Trigonal GaB4P5 from first principles

The starting structure is that of BP (F-43m), with 1/5 of the B replaced by Ga in one ordered arrangement.

Method
VASP relaxed the cell in r2SCAN, with PBE PAW potentials (B, P, Ga_d), a 520 eV cutoff, Gaussian smearing of 0.1 eV. A copy was also relaxed with PBEsol (VASP) and the machine-learned potential PET-OMat-S.

Computing times, on virtual CPUs of a shared Intel Xeon server
Method | k-points | One run
r2SCAN (VASP) | 11×11×11 | 4.7 min on 4 CPUs
PBEsol (VASP) | 11×11×11 | 2.5 min on 2 CPUs
MS0 (VASP) | 11×11×11 | 4.8 min on 4 CPUs
HSE06 (VASP) | 10×10×10 | 2 h on 16 CPUs
PET-OMat-S | n/a | under 1 s on 1 CPU
One run is the wall time to compute the 10-atom cell from scratch, at fixed geometry with those k-points, plus any analysis of its bands, orbitals and charges, which differs between methods. HSE06 (VASP) takes its exact exchange from every second k-point along each axis.

The formation energy's elemental references include orthorhombic P. The density of states is a broadened average over interpolated bands, and can be 20% or more from the value at the Fermi level itself.

Properties
Property | Method and value
Formation energy (eV/atom) | r2SCAN gives −0.324, PBEsol gives −0.269, PET-OMat-S gives −0.264
Volume per atom (Å³) | r2SCAN gives 13.16, PBEsol gives 12.98, PET-OMat-S gives 13.26
Bulk modulus (GPa) | PET-OMat-S gives 126
Density of states at E_F (states/eV per atom) | r2SCAN gives 0.07, PBEsol gives 0.11

It has no band gap in r2SCAN. The tight-binding model GFN1-xTB disagrees on the band gap, giving 0.50 eV.

Stability
At 0 K, PET-OMat-S finds no imaginary vibration in a supercell of 40 atoms.

Structure
data_GaB4P5
_symmetry_space_group_name_H-M 'R3m'
_symmetry_Int_Tables_number 160
_cell_length_a 3.319
_cell_length_b 3.319
_cell_length_c 41.394
_cell_angle_alpha 90
_cell_angle_beta 90
_cell_angle_gamma 120
loop_
_atom_site_label
_atom_site_fract_x
_atom_site_fract_y
_atom_site_fract_z
B1 0 0 0.006
B2 0 0 0.4022
B3 0 0 0.7983
B4 0 0 0.1944
P1 0 0 0.0535
P2 0 0 0.4496
P3 0 0 0.8458
P4 0 0 0.2417
P5 0 0 0.6574
Ga1 0 0 0.6012